Relaxed structures: PrCuO2

Films of PrCuO2 with (11-20) faces were cut to different thicknesses. Each has the bulk's composition, and bare surfaces. The in-plane lattice was held at the bulk's, and all atoms relaxed.

PrCuO2 (R-3m), spin-polarized, relaxed in PBE (VASP):
{"group": "R-3m", "cell": {"a": 3.746, "c": 17.134}, "sites": [["Cu", "3a", 0, 0, 0], ["O", "6c", 0, 0, 0.1064], ["Pr", "3b", 0, 0, 0.5]]}

The (11-20) surface of PrCuO2 (R-3m), 3.7 Å film, spin-polarized, relaxed in PBE (VASP):
8
Lattice="6.1072 0 0 -2.2977 6.0677 0 0 0 14.873" pbc="T T F"
O 3.352 2.218 6.576
Cu -1.149 3.034 6.602
O 0.458 3.85 6.576
Pr 3.054 0 6.832
Pr 1.905 3.034 8.041
Cu 0 0 8.271
O 1.607 0.816 8.297
O 2.203 5.252 8.297
